NdFe2Al10 (Cmcm)

The starting structure is Materials Project mp-1209904.

Method
VASP relaxed the atoms and the lattice in PBE, with PBE PAW potentials (Al, Fe_pv, Nd_3), a 520 eV cutoff, Gaussian smearing of 0.1 eV and 4×4×3 k-points along the computed cell's own vectors. The spins are collinear and spin–orbit coupling is left out, so no moment has an orbital part. An atom's moment is the part within a sphere round it, so the atoms' moments needn't add up to the cell's.

Computing times, on virtual CPUs of a shared server
Method | k-points | Work | Runs | Total CPU time
PBE (VASP) | 4×4×3 | 1 cell of 26 atoms, relaxed | 4 | 99 min
A total includes any relaxation, mostly from another method's geometry, and further runs for band edges, spin states, other properties or references, whose cells and meshes can differ.

The 4f electrons of Nd are frozen in the core, as in Nd³⁺, so no computed moment includes theirs. By Hund's rules the free ion has 3.27 μB, from spin and orbit together, and a crystal's field can lower that. The PBE formation energy is against the pure elements, each relaxed by the same method, and has no fitted corrections. In a test on known compounds, such values lay typically 0.05 eV per atom from measured enthalpies, and over 0.18 in one case of ten. It doesn't show whether the crystal is stable against other compounds.

Structure
The crystal is orthorhombic, Cmcm (No. 63), with a = 8.979 Å, b = 10.181 Å, c = 9.043 Å. These and the sites are of the conventional cell, and the computed one has 26 atoms.

Element | Site | Position | Spin moment in PBE, without the 4f electrons of Nd (μB)
Al | 8f | 0, 0.6241, 0.0502 | 0.00
Al | 8e | 0.2286, 0, 0 | 0.00
Al | 8f | 0, 0.1616, 0.0979 | 0.00
Al | 8g | 0.2722, 0.1396, 1/4 | 0.00
Al | 8g | 0.1498, 0.3711, 1/4 | 0.00
Fe | 8d | 1/4, 1/4, 0 | 0.00
Nd | 4c | 0, 0.1230, 3/4 | 0.00

Results
Property | Method and value
Net spin moment of the 26-atom cell, without the 4f electrons of Nd | PBE gives 0.00 μB
Formation energy | PBE gives −0.349 eV/atom
Volume | PBE gives 15.90 Å³ per atom

In PBE the state given has no atom with a moment of 0.1 μB or more, and no gap or one of under 0.1 eV. Its spins started with sizes of 3 μB on Fe. The crystal was first relaxed from a start with parallel spins, and two other patterns of signs were then tried at that geometry. Both ended with much the same moments as the first. An order that wasn't tried may lie lower. The relaxation kept the symmetry of the atoms and their starting spins. Any distortions of under 0.02 Å were then averaged out.

Experiment
The measured ordered moment of Nd is 1.82 μB at 2 K (Robert et al., 2014; it includes the orbital moment). The measured magnetic order is antiferromagnetic at 2 K (Robert et al., 2014).